V3Mn3Ge2 (Pmm2)

This crystal was derived from V3Cr3Ge2 (Pmm2) by replacing Cr by Mn.

The geometry is from r2SCAN (VASP, 500 eV cutoff) under symmetry constraints. Values from PBEsol (GPAW) and the machine-learned potential MACE-MPA-0 follow a separate relaxation.

Computing times, on virtual CPUs of a shared Intel Xeon server
Method | k-points | One run
r2SCAN (VASP) | 8×8×8 | not given
r2SCAN (GPAW) | 8×8×8 | 4.4 min on 8 CPUs
PBEsol (GPAW) | 8×8×8 | 1.7 min on 8 CPUs
MACE-MPA-0 | n/a | under 1 s on 1 CPU
One run is the wall time to compute the 8-atom cell from scratch, at fixed geometry with those k-points, plus any analysis of its bands, orbitals and charges, which differs between methods.

The properties listed below are for a state with no moment on Mn. The formation energy's elemental references include antiferromagnetic fcc Mn. The density of states is a broadened average over interpolated bands, and can be 20% or more from the value at the Fermi level itself.

The crystal is orthorhombic (Pmm2). Its primitive cell in fractional coordinates:
a, b, c = 4.563, 4.609, 4.585 Å; α, β, γ = 90°, 90°, 90°
V 0 0 0.9876
V 0.2511 0.5 0.2492
V 0.7489 0.5 0.2492
Mn 0 0 0.4948
Mn 0.5 0.2474 0.7596
Mn 0.5 0.7526 0.7596
Ge 0 0.5 0.7462
Ge 0.5 0 0.2641

At 0 K, MACE-MPA-0 finds no imaginary vibration in a supercell of 64 atoms.

Formation energy (eV/atom): r2SCAN gives −0.141, PBEsol gives −0.348, MACE-MPA-0 gives −0.263
Volume per atom (Å³): r2SCAN gives 12.05, PBEsol gives 11.98, MACE-MPA-0 gives 12.71
Bulk modulus (GPa): MACE-MPA-0 gives 126
Density of states at E_F (states/eV per atom): r2SCAN gives 0.74, PBEsol gives 0.78

It has no band gap in r2SCAN, and the states at the Fermi level are mainly Mn d and V d.